Relaxed structures: In4Ga4S3Se5

One point defect at a time was put into In4Ga4S3Se5: S vacancy (site 3 of 3); In vacancy (site 4 of 4); Ga interstitial. The perfect cell has 48 atoms. Its lattice was held, and the atoms relaxed.

In4Ga4S3Se5 (P3m1), relaxed in rVV10:
{"group": "P3m1", "cell": {"a": 3.908, "c": 32.402}, "sites": [["Ga", "1a", 0, 0, 0.0322], ["Ga", "1a", 0, 0, 0.5478], ["Ga", "1a", 0, 0, 0.9554], ["Ga", "1c", "2/3", "1/3", 0.7078], ["In", "1a", 0, 0, 0.4657], ["In", "1c", "2/3", "1/3", 0.2056], ["In", "1c", "2/3", "1/3", 0.293], ["In", "1c", "2/3", "1/3", 0.79], ["S", "1b", "1/3", "2/3", 0.3301], ["S", "1b", "1/3", "2/3", 0.6776], ["S", "1c", "2/3", "1/3", 0.9256], ["Se", "1b", "1/3", "2/3", 0.1624], ["Se", "1b", "1/3", "2/3", 0.8329], ["Se", "1c", "2/3", "1/3", 0.0676], ["Se", "1c", "2/3", "1/3", 0.4227], ["Se", "1c", "2/3", "1/3", 0.5835]]}

A neutral S vacancy (site 3 of 3) in In4Ga4S3Se5 (P3m1), 48-atom cell, relaxed in rVV10:
47
Lattice="-5.8619 -3.3844 0 -5.8619 3.3844 0 0 0 -32.4017" pbc="T T T"
Ga -7.871 -0.019 -31.343
Ga -3.974 -0.015 -31.342
Ga -0.066 -0.015 -31.338
Se -3.968 -2.274 -30.197
Se -5.925 1.113 -30.187
Se -2.02 1.112 -30.189
Se -5.952 -1.153 -27.142
Se -2.044 -1.152 -27.141
Se -3.997 2.232 -27.141
In -3.998 -2.28 -25.746
In -5.952 1.104 -25.747
In -2.043 1.104 -25.746
In -4.006 -2.283 -22.92
In -5.96 1.101 -22.921
In -2.051 1.101 -22.918
S -5.959 -1.154 -21.709
S -2.051 -1.156 -21.711
S -4.007 2.229 -21.711
Se -2.085 1.088 -18.762
Se -4.043 -2.296 -18.726
Se -5.996 1.096 -18.708
In -7.955 -0.058 -17.349
In -4.025 -0.035 -17.349
In -0.146 -0.02 -17.337
Ga -7.937 -0.069 -14.693
Ga -4.021 -0.016 -14.694
Ga -0.163 -0.031 -14.677
Se -4.028 -2.293 -13.553
Se -5.997 1.092 -13.558
Se -2.098 1.089 -13.472
S -5.968 -0.742 -10.635
S -5.61 2.796 -10.508
Ga -9.431 1.254 -10.34
Ga -5.871 0.984 -9.172
Ga -6.361 -2.357 -9.011
In -4.093 -2.124 -7.147
In -7.732 -2.256 -6.692
In -5.943 1.034 -6.516
Se -9.756 -0.991 -5.598
Se -2.164 -1.17 -5.453
Se -5.827 -1.201 -5.173
S -3.963 -2.28 -2.372
S -5.92 1.125 -2.395
S -2.02 1.107 -2.392
Ga -7.871 -0.02 -1.427
Ga -3.968 -0.013 -1.425
Ga -0.064 -0.018 -1.42

A neutral In vacancy (site 4 of 4) in In4Ga4S3Se5 (P3m1), 48-atom cell, relaxed in rVV10:
{"group": "P31m", "cell": {"a": 6.769, "c": 32.402}, "sites": [["Ga", "1a", 0, 0, 0.3218], ["Ga", "2b", "1/3", "2/3", 0.2846], ["Ga", "3c", 0, 0.3342, 0.9694], ["Ga", "3c", 0, 0.3344, 0.0462], ["Ga", "3c", 0, 0.3395, 0.4501], ["In", "1a", 0, 0, 0.7068], ["In", "1a", 0, 0, 0.7942], ["In", "2b", "1/3", "2/3", 0.2007], ["In", "2b", "1/3", "2/3", 0.7068], ["In", "2b", "1/3", "2/3", 0.7942], ["In", "3c", 0, 0.3334, 0.5323], ["S", "1a", 0, 0, 0.0752], ["S", "2b", "1/3", "2/3", 0.0763], ["S", "3c", 0, 0.6621, 0.3216], ["S", "3c", 0, 0.6667, 0.6692], ["Se", "1a", 0, 0, 0.4153], ["Se", "1a", 0, 0, 0.5751], ["Se", "1a", 0, 0, 0.934], ["Se", "2b", "1/3", "2/3", 0.4136], ["Se", "2b", "1/3", "2/3", 0.5752], ["Se", "2b", "1/3", "2/3", 0.9335], ["Se", "3c", 0, 0.6667, 0.8373], ["Se", "3c", 0, 0.7224, 0.1732]]}

A neutral Ga interstitial in In4Ga4S3Se5 (P3m1), 48-atom cell, relaxed in rVV10:
{"group": "P31m", "cell": {"a": 6.769, "c": 32.402}, "sites": [["Ga", "1a", 0, 0, 0.057], ["Ga", "1a", 0, 0, 0.4485], ["Ga", "1a", 0, 0, 0.8813], ["Ga", "1a", 0, 0, 0.9809], ["Ga", "2b", "1/3", "2/3", 0.0552], ["Ga", "2b", "1/3", "2/3", 0.4486], ["Ga", "2b", "1/3", "2/3", 0.9786], ["Ga", "3c", 0, 0.6667, 0.2958], ["In", "1a", 0, 0, 0.5301], ["In", "2b", "1/3", "2/3", 0.5302], ["In", "3c", 0, 0.6667, 0.2142], ["In", "3c", 0, 0.6684, 0.6961], ["In", "3c", 0, 0.6744, 0.783], ["S", "3c", 0, 0.3333, 0.3256], ["S", "3c", 0, 0.3348, 0.6597], ["S", "3c", 0, 0.6657, 0.0843], ["Se", "3c", 0, 0.3334, 0.1713], ["Se", "3c", 0, 0.3416, 0.828], ["Se", "3c", 0, 0.6666, 0.4135], ["Se", "3c", 0, 0.6668, 0.573], ["Se", "3c", 0, 0.6669, 0.9427]]}
